Relaxed structures: In2Ga6AsSb7

One point defect at a time was put into In2Ga6AsSb7: Ga vacancy (site 4 of 6); Ga vacancy (site 5 of 6); Sb vacancy (site 1 of 7). The perfect cell has 48 atoms. Its lattice was held, and the atoms relaxed.

In2Ga6AsSb7 (Cm), relaxed in r2SCAN:
{"group": "Cm", "cell": {"a": 7.573, "b": 4.372, "c": 28.756, "beta": 95.04}, "sites": [["As", "2a", 0.2211, 0, 0.6636], ["Ga", "2a", 0.1242, 0.5, 0.8726], ["Ga", "2a", 0.2474, 0.5, 0.2419], ["Ga", "2a", 0.2498, 0, 0.7496], ["Ga", "2a", 0.373, 0, 0.1188], ["Ga", "2a", 0.38, 0.5, 0.6402], ["Ga", "2a", 0.4986, 0.5, 0.9957], ["In", "2a", 0.0027, 0.5, 0.5083], ["In", "2a", 0.1237, 0, 0.371], ["Sb", "2a", 0.0909, 0, 0.2725], ["Sb", "2a", 0.0933, 0.5, 0.7801], ["Sb", "2a", 0.2165, 0.5, 0.1493], ["Sb", "2a", 0.3421, 0, 0.0262], ["Sb", "2a", 0.349, 0.5, 0.5472], ["Sb", "2a", 0.4677, 0.5, 0.9031], ["Sb", "2a", 0.4701, 0, 0.4102]]}

In2Ga6AsSb7 (Cm), relaxed in PBEsol:
{"group": "Cm", "cell": {"a": 7.543, "b": 4.355, "c": 28.631, "beta": 95.04}, "sites": [["As", "2a", 0.2789, 0.5, 0.3366], ["Ga", "2a", 0.0014, 0, 0.0042], ["Ga", "2a", 0.12, 0, 0.3597], ["Ga", "2a", 0.127, 0.5, 0.8812], ["Ga", "2a", 0.2502, 0.5, 0.2504], ["Ga", "2a", 0.2526, 0, 0.758], ["Ga", "2a", 0.3758, 0, 0.1274], ["In", "2a", 0.3764, 0.5, 0.6292], ["In", "2a", 0.4974, 0, 0.4918], ["Sb", "2a", 0.0299, 0.5, 0.5898], ["Sb", "2a", 0.0323, 0, 0.0969], ["Sb", "2a", 0.151, 0, 0.4528], ["Sb", "2a", 0.1578, 0.5, 0.9738], ["Sb", "2a", 0.2835, 0, 0.8507], ["Sb", "2a", 0.4067, 0, 0.22], ["Sb", "2a", 0.4091, 0.5, 0.7275]]}

In2Ga6AsSb7 (Cm), relaxed in r2SCAN+rVV10:
{"group": "Cm", "cell": {"a": 7.536, "b": 4.351, "c": 28.63, "beta": 95.03}, "sites": [["As", "2a", 0.2211, 0, 0.6636], ["Ga", "2a", 0.1242, 0.5, 0.8726], ["Ga", "2a", 0.2474, 0.5, 0.2418], ["Ga", "2a", 0.2498, 0, 0.7496], ["Ga", "2a", 0.373, 0, 0.1187], ["Ga", "2a", 0.38, 0.5, 0.6404], ["Ga", "2a", 0.4986, 0.5, 0.9957], ["In", "2a", 0.0026, 0.5, 0.5083], ["In", "2a", 0.1236, 0, 0.3709], ["Sb", "2a", 0.0909, 0, 0.2724], ["Sb", "2a", 0.0933, 0.5, 0.7801], ["Sb", "2a", 0.2165, 0.5, 0.1492], ["Sb", "2a", 0.3421, 0, 0.0261], ["Sb", "2a", 0.3491, 0.5, 0.5473], ["Sb", "2a", 0.4677, 0.5, 0.9031], ["Sb", "2a", 0.4702, 0, 0.4103]]}

A neutral Ga vacancy (site 4 of 6) in In2Ga6AsSb7 (Cm), 48-atom cell, relaxed in r2SCAN:
47
Lattice="6.5586 -3.7866 0 6.5586 3.7866 0 -2.1862 1.2622 28.6448" pbc="T T T"
Sb 6.559 -1.262 0.699
Sb 4.374 2.524 0.699
Sb 8.744 2.524 0.699
Ga 6.559 -1.261 3.366
Ga 4.374 2.524 3.366
Ga 8.744 2.523 3.366
Sb 4.373 -2.525 4.243
Sb 2.187 1.262 4.243
Sb 6.559 1.262 4.252
Ga 4.373 -2.525 6.91
Ga 2.187 1.262 6.91
Ga 6.56 1.262 6.925
Sb 0.001 0.007 7.801
Sb 4.367 -0.004 7.801
Sb 8.752 -0.004 7.801
In 4.398 0.013 10.642
In 8.721 0.014 10.643
In 6.56 3.758 10.642
Sb 2.194 -1.259 11.832
Sb 6.559 -1.271 11.832
Sb 4.367 2.527 11.831
In 6.559 -0.642 14.719
In 4.909 2.214 14.717
In 8.208 2.214 14.719
Sb 4.373 -2.524 15.413
Sb 2.186 1.262 15.413
Sb 6.558 1.263 17.836
Ga 4.371 -2.523 18.063
Ga 2.184 1.263 18.063
As 4.304 -0.038 18.913
As 8.81 -0.038 18.912
As -0.001 0.078 18.913
Ga 4.377 0.004 21.38
Ga 8.738 0.004 21.38
Ga 6.558 3.78 21.38
Sb 2.188 -1.26 22.254
Sb 6.558 -1.264 22.254
Sb 4.369 2.526 22.254
Ga 2.186 -1.262 24.919
Ga 6.558 -1.262 24.919
Ga 4.372 2.525 24.92
Sb 4.372 -2.524 25.798
Sb 2.186 1.262 25.798
Sb 6.558 1.262 25.798
Ga 4.372 -2.524 28.465
Ga 2.186 1.262 28.465
Ga 6.559 1.262 28.466

A neutral Ga vacancy (site 4 of 6) in In2Ga6AsSb7 (Cm), 48-atom cell, relaxed in PBEsol:
47
Lattice="6.5328 -3.7717 0 6.5328 3.7717 0 -2.1776 1.2572 28.5202" pbc="T T T"
Sb 6.534 -1.256 0.698
Sb 4.357 2.513 0.698
Sb 8.71 2.513 0.698
Ga 6.534 -1.255 3.36
Ga 4.357 2.513 3.36
Ga 8.709 2.513 3.36
Sb 4.357 -2.515 4.238
Sb 2.179 1.256 4.238
Sb 6.534 1.257 4.248
Ga 4.357 -2.515 6.898
Ga 2.179 1.256 6.898
Ga 6.535 1.256 6.915
Sb 0.002 0.007 7.791
Sb 4.351 -0.005 7.791
Sb 8.72 -0.006 7.791
In 4.391 0.017 10.619
In 8.679 0.018 10.62
In 6.536 3.732 10.619
Sb 2.193 -1.251 11.818
Sb 6.535 -1.274 11.818
Sb 4.346 2.52 11.816
In 6.534 -0.626 14.682
In 4.9 2.2 14.68
In 8.164 2.198 14.682
Sb 4.356 -2.513 15.323
Sb 2.177 1.256 15.323
Sb 6.53 1.259 17.691
Ga 4.352 -2.511 17.967
Ga 2.173 1.258 17.967
As 4.285 -0.037 18.797
As 8.774 -0.037 18.796
As -0.003 0.08 18.797
Ga 4.362 0.006 21.262
Ga 8.7 0.006 21.261
Ga 6.531 3.763 21.262
Sb 2.18 -1.254 22.137
Sb 6.531 -1.261 22.137
Sb 4.349 2.518 22.137
Ga 2.177 -1.256 24.797
Ga 6.532 -1.257 24.797
Ga 4.353 2.516 24.798
Sb 4.355 -2.514 25.678
Sb 2.177 1.257 25.678
Sb 6.533 1.257 25.674
Ga 4.355 -2.514 28.338
Ga 2.177 1.257 28.338
Ga 6.534 1.257 28.338

A neutral Ga vacancy (site 4 of 6) in In2Ga6AsSb7 (Cm), 48-atom cell, relaxed in r2SCAN+rVV10:
47
Lattice="6.5262 -3.7679 0 6.5262 3.7679 0 -2.1754 1.256 28.5197" pbc="T T T"
Sb 6.526 -1.255 0.697
Sb 4.352 2.511 0.697
Sb 8.701 2.511 0.697
Ga 6.526 -1.254 3.354
Ga 4.352 2.511 3.354
Ga 8.7 2.511 3.354
Sb 4.351 -2.512 4.229
Sb 2.176 1.256 4.229
Sb 6.526 1.256 4.238
Ga 4.351 -2.512 6.885
Ga 2.176 1.256 6.885
Ga 6.527 1.256 6.901
Sb 0.001 0.007 7.774
Sb 4.345 -0.004 7.774
Sb 8.709 -0.004 7.774
In 4.378 0.015 10.602
In 8.675 0.015 10.603
In 6.527 3.737 10.602
Sb 2.185 -1.251 11.797
Sb 6.527 -1.267 11.797
Sb 4.343 2.516 11.796
In 6.527 -0.626 14.666
In 4.895 2.198 14.664
In 8.157 2.197 14.666
Sb 4.351 -2.511 15.336
Sb 2.175 1.255 15.336
Sb 6.525 1.256 17.732
Ga 4.35 -2.511 17.977
Ga 2.174 1.256 17.977
As 4.28 -0.04 18.819
As 8.77 -0.039 18.818
As -0.001 0.081 18.819
Ga 4.356 0.004 21.278
Ga 8.695 0.004 21.278
Ga 6.526 3.761 21.278
Sb 2.177 -1.254 22.15
Sb 6.526 -1.259 22.15
Sb 4.348 2.514 22.151
Ga 2.175 -1.256 24.805
Ga 6.526 -1.256 24.805
Ga 4.35 2.512 24.806
Sb 4.351 -2.512 25.683
Sb 2.175 1.256 25.683
Sb 6.526 1.256 25.682
Ga 4.351 -2.511 28.339
Ga 2.175 1.256 28.339
Ga 6.527 1.256 28.34

A neutral Ga vacancy (site 5 of 6) in In2Ga6AsSb7 (Cm), 48-atom cell, spin-polarized, relaxed in r2SCAN:
47
Lattice="6.5586 -3.7866 0 6.5586 3.7866 0 -2.1862 1.2622 28.6448" pbc="T T T"
Sb 2.189 -1.264 0.693
Sb 6.56 -1.263 0.71
Sb 4.374 2.523 0.71
Ga 2.187 -1.263 3.358
Ga 6.559 -1.263 3.37
Ga 4.373 2.524 3.37
Sb 4.372 -2.524 4.251
Sb 2.187 1.259 4.251
Sb 6.561 1.263 4.251
Ga 4.373 -2.524 6.915
Ga 2.186 1.26 6.914
Ga 6.56 1.264 6.914
Sb 0 0 7.805
Sb 4.374 0 7.8
Sb 8.746 -0.001 7.8
In -0.002 0.001 10.642
In 4.372 0.001 10.634
In 8.744 0 10.634
Sb 2.188 -1.263 11.778
Sb 6.558 -1.259 11.78
Sb 4.369 2.523 11.78
In 2.183 -1.26 14.607
In 6.555 -1.257 14.61
In 4.366 2.524 14.61
Sb 4.375 -2.526 15.746
Sb 2.175 1.259 15.751
Sb 6.555 1.273 15.751
Ga 4.417 -2.55 18.458
Ga 2.129 1.237 18.465
Ga 6.552 1.325 18.465
As 4.366 0.002 19.051
As 8.74 0.004 19.051
As -0.011 0.007 19.266
Ga 4.372 -0.005 21.535
Ga 8.749 0.003 21.535
Sb 6.565 -1.442 22.245
Sb 4.532 2.609 22.245
Sb 2.03 -1.172 22.253
Ga 2.188 -1.263 24.895
Ga 6.564 -1.273 24.892
Ga 4.384 2.525 24.892
Sb 4.381 -2.53 25.805
Sb 2.19 1.258 25.803
Sb 6.564 1.261 25.803
Ga 4.368 -2.522 28.464
Ga 2.194 1.266 28.462
Ga 6.559 1.253 28.462

A neutral Ga vacancy (site 5 of 6) in In2Ga6AsSb7 (Cm), 48-atom cell, spin-polarized, relaxed in PBEsol:
47
Lattice="6.5328 -3.7717 0 6.5328 3.7717 0 -2.1776 1.2572 28.5202" pbc="T T T"
Sb 2.181 -1.259 0.659
Sb 6.535 -1.259 0.687
Sb 4.358 2.513 0.687
Ga 2.179 -1.258 3.323
Ga 6.534 -1.258 3.344
Ga 4.357 2.514 3.344
Sb 4.355 -2.514 4.225
Sb 2.179 1.253 4.225
Sb 6.538 1.258 4.225
Ga 4.356 -2.515 6.887
Ga 2.177 1.253 6.886
Ga 6.536 1.259 6.886
Sb 0.001 0 7.782
Sb 4.359 0 7.774
Sb 8.712 -0.003 7.774
In -0.003 0.002 10.611
In 4.355 0.001 10.598
In 8.71 0 10.598
Sb 2.18 -1.259 11.747
Sb 6.533 -1.252 11.751
Sb 4.351 2.512 11.751
In 2.176 -1.256 14.567
In 6.528 -1.247 14.571
In 4.344 2.514 14.571
Sb 4.36 -2.517 15.715
Sb 2.16 1.252 15.719
Sb 6.528 1.275 15.719
Ga 4.394 -2.537 18.422
Ga 2.123 1.234 18.429
Ga 6.525 1.316 18.429
As 4.348 0.003 18.988
As 8.704 0.005 18.988
As -0.012 0.007 19.275
Ga 4.358 -0.001 21.482
Ga 8.712 -0.002 21.482
Sb 6.536 -1.536 22.088
Sb 1.948 -1.124 22.099
Sb 4.598 2.651 22.088
Ga 2.171 -1.253 24.743
Ga 6.538 -1.276 24.737
Ga 4.374 2.519 24.737
Sb 4.358 -2.516 25.654
Sb 6.538 1.249 25.652
Sb 2.187 1.257 25.652
Ga 4.349 -2.511 28.31
Ga 6.534 1.244 28.308
Ga 2.19 1.262 28.308

A neutral Ga vacancy (site 5 of 6) in In2Ga6AsSb7 (Cm), 48-atom cell, spin-polarized, relaxed in r2SCAN+rVV10:
47
Lattice="6.5262 -3.7679 0 6.5262 3.7679 0 -2.1754 1.256 28.5197" pbc="T T T"
Sb 2.189 -1.264 0.68
Sb 6.537 -1.262 0.702
Sb 4.362 2.506 0.702
Ga 2.181 -1.259 3.335
Ga 6.53 -1.258 3.351
Ga 4.355 2.509 3.351
Sb 4.354 -2.514 4.229
Sb 2.18 1.25 4.228
Sb 6.533 1.255 4.228
Ga 4.35 -2.512 6.882
Ga 2.174 1.253 6.882
Ga 6.528 1.258 6.882
Sb -0.001 0 7.772
Sb 4.352 0 7.766
Sb 8.702 -0.001 7.766
In -0.009 0.005 10.596
In 4.346 0.004 10.586
In 8.696 0.002 10.586
Sb 2.171 -1.254 11.733
Sb 6.521 -1.248 11.738
Sb 4.341 2.513 11.738
In 2.156 -1.245 14.547
In 6.511 -1.24 14.553
In 4.329 2.517 14.553
Sb 4.339 -2.505 15.686
Sb 2.148 1.26 15.7
Sb 6.509 1.278 15.7
Ga 4.372 -2.524 18.382
Ga 2.096 1.243 18.404
Ga 6.498 1.332 18.404
As 4.323 0.011 18.974
As 8.679 0.018 18.974
As -0.043 0.025 19.219
Ga 4.354 -0.015 21.451
Ga 8.716 0.005 21.451
Sb 6.548 -1.469 22.126
Sb 4.546 2.6 22.126
Sb 2.001 -1.155 22.154
Ga 2.199 -1.27 24.78
Ga 6.552 -1.284 24.768
Ga 4.388 2.504 24.768
Sb 4.38 -2.529 25.686
Sb 2.203 1.242 25.679
Sb 6.552 1.239 25.679
Ga 4.357 -2.515 28.333
Ga 6.536 1.239 28.328
Ga 2.195 1.256 28.328

A neutral Sb vacancy (site 1 of 7) in In2Ga6AsSb7 (Cm), 48-atom cell, relaxed in r2SCAN:
47
Lattice="6.5586 -3.7866 0 6.5586 3.7866 0 -2.1862 1.2622 28.6448" pbc="T T T"
Ga 8.91 -0.095 0.101
Ga 4.365 0.232 0.127
Ga 6.353 3.677 0.127
Sb 2.18 -1.257 0.782
Sb 6.551 -1.259 0.782
Ga 4.386 2.517 2.67
Ga 6.567 -1.266 3.41
Ga 8.752 2.519 3.41
Sb 10.939 1.153 4.095
Sb 2.284 1.31 4.095
Sb 6.477 1.309 4.099
Ga 10.935 1.201 6.767
Ga 2.242 1.289 6.767
Ga 6.512 1.289 6.771
Sb 0.034 0.015 7.681
Sb 4.376 -0.038 7.681
Sb 8.719 0.015 7.682
In 0.016 0.007 10.52
In 4.374 -0.017 10.52
In 8.733 0.007 10.522
Sb 2.188 -1.262 11.707
Sb 6.56 -1.263 11.707
Sb 4.376 2.523 11.664
In 2.186 -1.261 14.541
In 6.557 -1.263 14.541
In 4.373 2.524 14.506
Sb 2.193 1.268 15.68
Sb 6.553 1.265 15.679
Sb 10.929 1.254 15.68
Ga 2.188 1.266 18.381
Ga 6.556 1.264 18.381
Ga 10.929 1.259 18.381
As 0 0.001 19.062
As 4.372 -0.001 19.062
As 8.742 0.001 19.08
Ga 0.001 0 21.548
Ga 4.372 -0.001 21.548
Ga 8.743 0.001 21.577
Sb 6.546 -1.27 22.456
Sb 2.187 -1.248 22.456
Sb 4.383 2.518 22.453
Ga 2.186 -1.255 25.14
Ga 6.553 -1.266 25.14
Ga 4.368 2.527 25.138
Sb 6.589 1.244 26.041
Sb 10.893 1.244 26.058
Sb 2.183 1.304 26.058

A neutral Sb vacancy (site 1 of 7) in In2Ga6AsSb7 (Cm), 48-atom cell, relaxed in PBEsol:
47
Lattice="6.5328 -3.7717 0 6.5328 3.7717 0 -2.1776 1.2572 28.5202" pbc="T T T"
Ga 8.978 -0.154 0.188
Ga 4.348 0.312 0.195
Ga 6.259 3.622 0.195
Sb 6.53 -1.252 0.768
Sb 8.704 2.514 0.768
Ga 4.358 2.513 2.438
Ga 6.537 -1.258 3.388
Ga 8.714 2.511 3.388
Sb 10.892 1.113 4.031
Sb 2.305 1.326 4.031
Sb 6.413 1.327 4.033
Ga 10.891 1.187 6.699
Ga 2.24 1.29 6.699
Ga 6.477 1.289 6.702
Sb 0.041 0.019 7.618
Sb 4.359 -0.045 7.618
Sb 8.677 0.019 7.621
In 0.02 0.011 10.448
In 4.356 -0.023 10.448
In 8.693 0.01 10.452
Sb 2.179 -1.257 11.646
Sb 6.533 -1.259 11.646
Sb 4.359 2.512 11.588
In 4.356 2.514 14.423
In 2.177 -1.255 14.471
In 6.531 -1.258 14.471
Sb 10.886 1.245 15.612
Sb 2.187 1.265 15.612
Sb 6.525 1.262 15.61
Ga 2.179 1.262 18.312
Ga 6.529 1.259 18.312
Ga 10.885 1.253 18.312
As 0.001 0.001 18.988
As 4.355 -0.001 18.988
As 8.708 0.002 19.012
Ga 0.001 0.001 21.473
Ga 4.354 -0.001 21.473
Ga 8.708 0.001 21.511
Sb 6.518 -1.265 22.391
Sb 2.177 -1.24 22.391
Sb 4.369 2.507 22.388
Ga 2.175 -1.256 25.072
Ga 6.531 -1.256 25.072
Ga 4.35 2.518 25.071
Sb 6.565 1.239 25.995
Sb 10.85 1.239 26
Sb 2.174 1.299 26

A neutral Sb vacancy (site 1 of 7) in In2Ga6AsSb7 (Cm), 48-atom cell, relaxed in r2SCAN+rVV10:
47
Lattice="6.5262 -3.7679 0 6.5262 3.7679 0 -2.1754 1.256 28.5197" pbc="T T T"
Ga 8.926 -0.13 0.156
Ga 4.345 0.276 0.171
Ga 6.284 3.634 0.171
Sb 6.522 -1.253 0.775
Sb 8.697 2.514 0.775
Ga 4.362 2.505 2.497
Ga 2.181 -1.26 3.391
Ga 6.533 -1.259 3.391
Sb 10.883 1.121 4.042
Sb 2.296 1.318 4.042
Sb 6.42 1.317 4.046
Ga 10.881 1.184 6.706
Ga 2.24 1.288 6.706
Ga 6.471 1.288 6.71
Sb 0.042 0.019 7.624
Sb 4.355 -0.046 7.624
Sb 8.669 0.019 7.626
In 0.021 0.01 10.453
In 4.353 -0.023 10.453
In 8.686 0.009 10.456
Sb 4.355 2.51 11.596
Sb 2.177 -1.256 11.653
Sb 6.527 -1.258 11.653
In 4.352 2.511 14.428
In 2.175 -1.254 14.475
In 6.524 -1.257 14.475
Sb 10.875 1.244 15.619
Sb 2.185 1.264 15.619
Sb 6.518 1.26 15.618
Ga 2.177 1.261 18.312
Ga 6.523 1.258 18.312
Ga 10.873 1.252 18.312
As 0 0.002 18.988
As 4.349 -0.001 18.988
As 8.698 0.002 19.011
Ga -0.001 0.002 21.467
Ga 4.349 0 21.467
Ga 8.698 0.002 21.503
Sb 6.51 -1.263 22.382
Sb 2.174 -1.239 22.382
Sb 4.362 2.505 22.378
Ga 6.517 -1.258 25.058
Ga 2.172 -1.247 25.058
Ga 4.349 2.513 25.055
Sb 6.56 1.236 25.971
Sb 10.833 1.236 25.98
Sb 2.171 1.304 25.98
